Relaxed structures: IrAl

In IrAl, one Al atom in 16 was replaced by Li or Co. All runs used one cell of 32 atoms, in which the atoms and the lattice relaxed.

IrAl (Pm-3m), relaxed in vdW-DF3-opt1 (Quantum ESPRESSO):
{"group": "Pm-3m", "cell": {"a": 2.998}, "sites": [["Al", "1b", 0.5, 0.5, 0.5], ["Ir", "1a", 0, 0, 0]]}

Li substituting for Al in IrAl (Pm-3m), 1 in 16, relaxed in r2SCAN (our DFT code):
{"group": "Fm-3m", "cell": {"a": 11.939}, "sites": [["Al", "4b", 0, 0, 0.5], ["Al", "8c", 0.25, 0.25, 0.25], ["Al", "24d", 0, 0.25, 0.25], ["Al", "24e", 0, 0, 0.2465], ["Ir", "32f", 0.1244, 0.1244, 0.3756], ["Ir", "32f", 0.126, 0.126, 0.126], ["Li", "4a", 0, 0, 0]]}

Li substituting for Al in IrAl (Pm-3m), 1 in 16, relaxed in PBEsol (our DFT code):
{"group": "Fm-3m", "cell": {"a": 11.922}, "sites": [["Al", "4b", 0, 0, 0.5], ["Al", "8c", 0.25, 0.25, 0.25], ["Al", "24d", 0, 0.25, 0.25], ["Al", "24e", 0, 0, 0.2463], ["Ir", "32f", 0.1244, 0.1244, 0.3756], ["Ir", "32f", 0.1259, 0.1259, 0.1259], ["Li", "4a", 0, 0, 0]]}

Li substituting for Al in IrAl (Pm-3m), 1 in 16, relaxed in vdW-DF3-opt1 (Quantum ESPRESSO):
{"group": "Fm-3m", "cell": {"a": 11.957}, "sites": [["Al", "4b", 0, 0, 0.5], ["Al", "8c", 0.25, 0.25, 0.25], ["Al", "24d", 0, 0.25, 0.25], ["Al", "24e", 0, 0, 0.2461], ["Ir", "32f", 0.1243, 0.1243, 0.3757], ["Ir", "32f", 0.126, 0.126, 0.126], ["Li", "4a", 0, 0, 0]]}

Li substituting for Al in IrAl (Pm-3m), 1 in 16, relaxed in r2SCAN+rVV10 (our DFT code):
{"group": "Fm-3m", "cell": {"a": 11.911}, "sites": [["Al", "4b", 0, 0, 0.5], ["Al", "8c", 0.25, 0.25, 0.25], ["Al", "24d", 0, 0.25, 0.25], ["Al", "24e", 0, 0, 0.2465], ["Ir", "32f", 0.1244, 0.1244, 0.3756], ["Ir", "32f", 0.1259, 0.1259, 0.1259], ["Li", "4a", 0, 0, 0]]}

Co substituting for Al in IrAl (Pm-3m), 1 in 16, spin-polarized, relaxed in r2SCAN (our DFT code):
{"group": "Fm-3m", "cell": {"a": 11.961}, "sites": [["Al", "4b", 0, 0, 0.5], ["Al", "8c", 0.25, 0.25, 0.25], ["Al", "24d", 0, 0.25, 0.25], ["Al", "24e", 0, 0, 0.2473], ["Co", "4a", 0, 0, 0], ["Ir", "32f", 0.1245, 0.1245, 0.3755], ["Ir", "32f", 0.126, 0.126, 0.126]]}

Co substituting for Al in IrAl (Pm-3m), 1 in 16, spin-polarized, relaxed in PBEsol (our DFT code):
{"group": "Fm-3m", "cell": {"a": 11.938}, "sites": [["Al", "4b", 0, 0, 0.5], ["Al", "8c", 0.25, 0.25, 0.25], ["Al", "24d", 0, 0.25, 0.25], ["Al", "24e", 0, 0, 0.2471], ["Co", "4a", 0, 0, 0], ["Ir", "32f", 0.1246, 0.1246, 0.3754], ["Ir", "32f", 0.1255, 0.1255, 0.1255]]}

Co substituting for Al in IrAl (Pm-3m), 1 in 16, spin-polarized, relaxed in r2SCAN+rVV10 (our DFT code):
{"group": "Fm-3m", "cell": {"a": 11.934}, "sites": [["Al", "4b", 0, 0, 0.5], ["Al", "8c", 0.25, 0.25, 0.25], ["Al", "24d", 0, 0.25, 0.25], ["Al", "24e", 0, 0, 0.2473], ["Co", "4a", 0, 0, 0], ["Ir", "32f", 0.1246, 0.1246, 0.3754], ["Ir", "32f", 0.126, 0.126, 0.126]]}
